Relaxed structures: InGaAsSb

Biaxial strain was applied to InGaAsSb in the (001) plane. Positive strain is tensile. Indices refer to the conventional cell of the ordered crystal (Pmm2). On the tetragonal axes of the simpler crystal in which Ga and In aren't told apart, (001) is of the type {001}. The atoms and the rest of the lattice relaxed, so that the only stress is the imposed one.

InGaAsSb (Pmm2), -2.4% biaxial strain in the (001) plane, relaxed in PBE (VASP):
{"group": "Pmm2", "cell": {"a": 4.256, "b": 4.29, "c": 6.365}, "sites": [["As", "1b", 0, 0.5, 0.2331], ["Ga", "1d", 0.5, 0.5, 0.0153], ["In", "1a", 0, 0, 0.4824], ["Sb", "1c", 0.5, 0, 0.7692]]}

InGaAsSb (Pmm2), -1.2% biaxial strain in the (001) plane, relaxed in PBE (VASP):
{"group": "Pmm2", "cell": {"a": 4.308, "b": 4.343, "c": 6.296}, "sites": [["As", "1b", 0, 0.5, 0.2333], ["Ga", "1d", 0.5, 0.5, 0.0153], ["In", "1a", 0, 0, 0.4823], ["Sb", "1c", 0.5, 0, 0.7692]]}

InGaAsSb (Pmm2), +1.2% biaxial strain in the (001) plane, relaxed in PBE (VASP):
{"group": "Pmm2", "cell": {"a": 4.413, "b": 4.449, "c": 6.156}, "sites": [["As", "1b", 0, 0.5, 0.2335], ["Ga", "1d", 0.5, 0.5, 0.0152], ["In", "1a", 0, 0, 0.4821], ["Sb", "1c", 0.5, 0, 0.7692]]}

InGaAsSb (Pmm2), +2.4% biaxial strain in the (001) plane, relaxed in PBE (VASP):
{"group": "Pmm2", "cell": {"a": 4.465, "b": 4.501, "c": 6.083}, "sites": [["As", "1b", 0, 0.5, 0.2336], ["Ga", "1d", 0.5, 0.5, 0.0152], ["In", "1a", 0, 0, 0.482], ["Sb", "1c", 0.5, 0, 0.7692]]}

InGaAsSb (Pmm2), +2.4% biaxial strain in the (001) plane, other dimensions held, relaxed in PBE (VASP):
{"group": "Pmm2", "cell": {"a": 4.465, "b": 4.501, "c": 6.227}, "sites": [["As", "1b", 0, 0.5, 0.234], ["Ga", "1d", 0.5, 0.5, 0.0149], ["In", "1a", 0, 0, 0.4824], ["Sb", "1c", 0.5, 0, 0.7687]]}
